Computed properties of SnPt2MoTe8 (P2/m)

This crystal was derived from SnPt2MoSe8 (P2/m; itself made from PtSe2 by substitution) by replacing Se by Te.

VASP relaxed the cell in r2SCAN+rVV10, with PBE PAW potentials (Mo_sv, Sn_d, Te, Pt), a 450 eV cutoff, Gaussian smearing of 0.1 eV. That geometry also served for the hybrid HSE06 (VASP). A copy was also relaxed with rev-vdW-DF2 (VASP).

Computing times, on virtual CPUs of a shared Intel Xeon server
Method | k-points | One run
r2SCAN+rVV10 (VASP) | 4×7×3 | 4.6 min on 6 CPUs
rev-vdW-DF2 (VASP) | 4×7×3 | 2.8 min on 8 CPUs
r2SCAN (VASP) | 4×7×3 | 7.2 min on 2 CPUs
HSE06 (VASP) | 4×8×4 | 89 min on 16 CPUs
One run is the wall time to compute the 12-atom cell from scratch, at fixed geometry with those k-points, plus any analysis of its bands, orbitals and charges, which differs between methods. HSE06 (VASP) takes its exact exchange from every second k-point along each axis.

A machine-learned potential finds that this structure, once disturbed, distorts and gains at least 27 meV per atom. HSE06 tends to make a metal's bands too wide and its moments too large, so a GGA is often nearer to measurement. The density of states is a broadened average over interpolated bands, and can be 20% or more from the value at the Fermi level itself.

The crystal is monoclinic (P2/m). Its primitive cell in JSON:
{"lattice_angstrom": [[7.0852, 0.0, -0.0947], [0.0, 3.9687, 0.0], [-0.1732, 0.0, 11.5819]], "species": ["Te", "Te", "Te", "Te", "Te", "Te", "Te", "Te", "Mo", "Sn", "Pt", "Pt"], "fractional": [[0.1659, 0.5, 0.3701], [0.357, 0.0, 0.1285], [0.1862, 0.5, 0.8567], [0.335, 0.0, 0.6185], [0.665, 0.0, 0.3815], [0.8138, 0.5, 0.1433], [0.643, 0.0, 0.8715], [0.8341, 0.5, 0.6299], [0.0, 0.0, 0.5], [0.0, 0.0, 0.0], [0.5, 0.5, 0.0], [0.5, 0.5, 0.5]]}

Formation energy (eV/atom): r2SCAN+rVV10 gives −0.213, rev-vdW-DF2 gives −0.166
Volume per atom (Å³): r2SCAN+rVV10 gives 27.13, rev-vdW-DF2 gives 26.93
Density of states within 0.4 eV of E_F (states/eV per atom): r2SCAN+rVV10 gives 0.49, HSE06 gives 0.30, rev-vdW-DF2 gives 0.59

It has no band gap in r2SCAN+rVV10, and the states at the Fermi level are mainly Mo d and Te p. It has none in HSE06 either.